Crystal record: Cu3AgZn (C2/c)

This crystal was derived from Pd3AuZn (C2/c) by replacing Pd by Cu, then replacing Au by Ag.

How was it computed?
Structure relaxed by r2SCAN in our DFT code. Relaxed separately: the hybrid HSE06 (our DFT code), PBEsol (our DFT code) and the machine-learned potential PET-OMat-S.

Computing times, on virtual CPUs of a shared Intel Xeon server
Method | k-points | One run
r2SCAN (our DFT code) | 8×8×7 | 3.4 min on 1 CPU
r2SCAN (VASP) | 8×8×7 | not given
PBEsol (our DFT code) | 8×8×7 | 2.7 min on 1 CPU
HSE06 (our DFT code) | 8×8×7 | 2.1 min on 12 CPUs
PET-OMat-S | n/a | under 1 s on 1 CPU
One run is the wall time to compute the 10-atom cell from scratch, at fixed geometry with those k-points, plus any analysis of its bands, orbitals and charges, which differs between methods.

HSE06 tends to make a metal's bands too wide and its moments too large, so a GGA is often nearer to measurement. The density of states is a broadened average over interpolated bands, and can be 20% or more from the value at the Fermi level itself.

Where are the atoms?
The crystal is monoclinic (C2/c). Its primitive cell in extended XYZ format, in Å:
10
Lattice="2.2713 -6.6535 -0.0479 2.2713 6.6535 -0.0479 -1.3487 0 4.3494" pbc="T T T"
Zn 1.934 1.927 1.039
Zn 1.26 -1.927 3.214
Cu 1.934 -6.007 1.039
Cu 1.26 6.007 3.214
Cu 1.934 -3.321 1.039
Cu 1.26 3.321 3.214
Cu 1.934 -0.603 1.039
Cu 1.26 0.603 3.214
Ag 1.934 4.655 1.039
Ag 1.26 -4.655 3.214

What does the calculation predict?
Property | r2SCAN | HSE06 | PBEsol | PET-OMat-S
Formation energy (eV/atom) | 0.022 | −0.010 | 0.006 | 0.008
Volume per atom (Å³) | 13.06 | 13.61 | 12.84 | 13.50
Bulk modulus (GPa) | n/a | n/a | 144 | 118
Density of states at E_F (states/eV per atom) | 0.27 | 0.23 | 0.28 | n/a
Shear modulus (GPa) | n/a | n/a | 41 | 29
Debye temperature from elasticity (K) | n/a | n/a | 300 | 255
Highest phonon at Γ (cm⁻¹) | n/a | n/a | 236 | 221

It has no band gap in r2SCAN. It has none in HSE06 either.

What is known of its stability?
At 0 K, PBEsol finds no imaginary vibration at the zone centre. In r2SCAN it is unstable against its elements.